Monoclinic MgCdHf2Pt3 from first principles

This crystal was derived from Mg2Hf2Pt3 (R3m) by replacing 50% of the Mg by Cd in an ordered pattern.

r2SCAN: meta-GGA DFT (our DFT code), gave the structure
HSE06: hybrid DFT (our DFT code), relaxed for itself
PBEsol: plane-wave DFT (our DFT code), relaxed for itself

Computing times, on virtual CPUs of a shared AMD EPYC server
Method | k-points | One run
r2SCAN (our DFT code) | 7×5×5 | 3.2 min on 2 CPUs
r2SCAN (VASP) | 7×5×5 | not given
PBEsol (our DFT code) | 7×5×5 | 3.2 min on 1 CPU
r2SCAN+SOC (our DFT code) | 7×5×5 | 3.9 min on 8 CPUs
TASK (VASP) | 7×5×5 | not given
HSE06 (our DFT code) | 7×5×5 | 2.1 min on 16 CPUs
One run is the wall time to compute the 14-atom cell from scratch, at fixed geometry with those k-points, plus any analysis of its bands, orbitals and charges, which differs between methods.

HSE06 tends to make a metal's bands too wide and its moments too large, so a GGA is often nearer to measurement. The density of states is a broadened average over interpolated bands, and can be 20% or more from the value at the Fermi level itself.

data_MgCdHf2Pt3
_symmetry_space_group_name_H-M 'Pm'
_symmetry_Int_Tables_number 6
_cell_length_a 7.806
_cell_length_b 4.539
_cell_length_c 7.88
_cell_angle_alpha 90
_cell_angle_beta 109.82
_cell_angle_gamma 90
loop_
_atom_site_label
_atom_site_fract_x
_atom_site_fract_y
_atom_site_fract_z
Cd1 0.004 0 0.001
Mg1 0.9964 0.5 0.4987
Cd2 0.4787 0 0.4942
Mg2 0.4829 0.5 0.9934
Hf1 0.7325 0.5 0.7437
Hf2 0.7278 0 0.2441
Hf3 0.2469 0 0.7475
Hf4 0.2438 0.5 0.2484
Pt1 0.1046 0 0.3743
Pt2 0.1195 0.5 0.8658
Pt3 0.8597 0.5 0.1245
Pt4 0.8667 0 0.6182
Pt5 0.6136 0 0.8769
Pt6 0.6145 0.5 0.3665

At 0 K, the machine-learned potential PET-MAD-S 1.6 finds no imaginary vibration in a supercell of 28 atoms.

Property | Method and value
Formation energy (eV/atom) | r2SCAN gives −0.877, HSE06 gives −0.924, PBEsol gives −0.776
Volume per atom (Å³) | r2SCAN gives 18.76, HSE06 gives 18.77, PBEsol gives 18.45
Density of states within 0.4 eV of E_F (states/eV per atom) | r2SCAN gives 0.37, HSE06 gives 0.25, PBEsol gives 0.43

It has no band gap in r2SCAN. It has none in HSE06 either.